Relaxed structures: Ti2TaRuAl8

One point defect at a time was put into Ti2TaRuAl8: Al vacancy (next to 6 Al, 2 Ru, 1 Ta and 3 Ti); Al-on-Ti antisite (site 1 of 2); Ta-on-Ti antisite (site 2 of 2). The perfect cell has 36 atoms. Its lattice was held, and the atoms relaxed.

Ti2TaRuAl8 (Amm2), relaxed in PBE (VASP):
{"group": "Amm2", "cell": {"a": 7.796, "b": 3.984, "c": 12.126}, "sites": [["Al", "2a", 0, 0, 0.5013], ["Al", "2b", 0.5, 0, 0.507], ["Al", "4c", 0.2487, 0, 0.0031], ["Al", "4c", 0.2546, 0, 0.3236], ["Al", "4c", 0.2626, 0, 0.6755], ["Ru", "2b", 0.5, 0, 0.1383], ["Ta", "2b", 0.5, 0, 0.8511], ["Ti", "2a", 0, 0, 0.1571], ["Ti", "2a", 0, 0, 0.8406]]}

A neutral Al vacancy (next to 6 Al, 2 Ru, 1 Ta and 3 Ti) in Ti2TaRuAl8 (Amm2), 36-atom cell, relaxed in PBE (VASP):
35
Lattice="-7.7955 0 0 0 5.9765 6.0632 0 5.9765 -6.0632" pbc="T T T"
Al -1.93 5.977 -5.994
Ta -3.894 5.977 -4.171
Ti -7.75 5.977 -4.104
Al -5.788 3.948 -3.916
Al -5.788 8.005 -3.916
Al -2.017 4.043 -3.795
Al -2.017 7.91 -3.795
Al -5.776 5.977 -2.12
Ti -7.741 3.922 -1.925
Ti -7.741 8.031 -1.925
Ru -4.015 3.872 -1.728
Ru -4.015 8.081 -1.728
Al -3.767 5.977 -0.331
Al -1.953 3.974 -0.122
Al -0.037 5.977 -0.103
Al -1.953 7.979 -0.122
Al -7.789 1.985 0.009
Al -3.89 1.981 -0.022
Al -5.861 4.004 -0.016
Al -5.861 7.949 -0.016
Al -7.789 9.968 0.009
Al -3.89 9.972 -0.022
Ta -3.876 4.05 1.77
Ta -3.876 7.903 1.77
Ti -0.026 3.993 1.933
Ti -0.026 7.961 1.933
Al -5.836 5.977 2.061
Al -1.969 5.977 2.104
Al -2.067 3.99 3.94
Al -5.738 4.056 3.936
Al -5.738 7.897 3.936
Al -2.067 7.963 3.94
Ti -0.041 5.977 4.176
Ru -3.811 5.977 4.437
Al -5.836 5.977 6.05

A neutral Al-on-Ti antisite (site 1 of 2) in Ti2TaRuAl8 (Amm2), 36-atom cell, relaxed in PBE (VASP):
{"group": "Amm2", "cell": {"a": 7.796, "b": 11.953, "c": 12.126}, "sites": [["Al", "2a", 0, 0, 0.1803], ["Al", "2a", 0, 0, 0.4958], ["Al", "2b", 0.5, 0, 0.4948], ["Al", "4c", 0.245, 0, 0.9979], ["Al", "4c", 0.2564, 0, 0.676], ["Al", "4c", 0.2706, 0, 0.3248], ["Al", "4d", 0, 0.1669, 0.998], ["Al", "4e", 0.5, 0.1653, 0.9938], ["Al", "8f", 0.2478, 0.1676, 0.497], ["Al", "8f", 0.2551, 0.1673, 0.1743], ["Al", "8f", 0.262, 0.1662, 0.8239], ["Ru", "2b", 0.5, 0, 0.8604], ["Ru", "4e", 0.5, 0.1684, 0.3637], ["Ta", "2b", 0.5, 0, 0.1473], ["Ta", "4e", 0.5, 0.166, 0.6494], ["Ti", "2a", 0, 0, 0.8408], ["Ti", "4d", 0, 0.1641, 0.3383], ["Ti", "4d", 0, 0.1642, 0.6579]]}

A neutral Ta-on-Ti antisite (site 2 of 2) in Ti2TaRuAl8 (Amm2), 36-atom cell, relaxed in PBE (VASP):
{"group": "Amm2", "cell": {"a": 7.796, "b": 11.953, "c": 12.126}, "sites": [["Al", "2a", 0, 0, 0.4978], ["Al", "2b", 0.5, 0, 0.4927], ["Al", "4c", 0.25, 0, 0.9968], ["Al", "4c", 0.2557, 0, 0.6758], ["Al", "4c", 0.2622, 0, 0.3243], ["Al", "4d", 0, 0.1674, 0.9998], ["Al", "4e", 0.5, 0.167, 0.9937], ["Al", "8f", 0.2487, 0.1668, 0.4967], ["Al", "8f", 0.2548, 0.167, 0.1763], ["Al", "8f", 0.2635, 0.166, 0.8246], ["Ru", "2b", 0.5, 0, 0.8621], ["Ru", "4e", 0.5, 0.1666, 0.3618], ["Ta", "2a", 0, 0, 0.8424], ["Ta", "2b", 0.5, 0, 0.1491], ["Ta", "4e", 0.5, 0.166, 0.649], ["Ti", "2a", 0, 0, 0.1592], ["Ti", "4d", 0, 0.1662, 0.6592], ["Ti", "4d", 0, 0.1673, 0.3429]]}
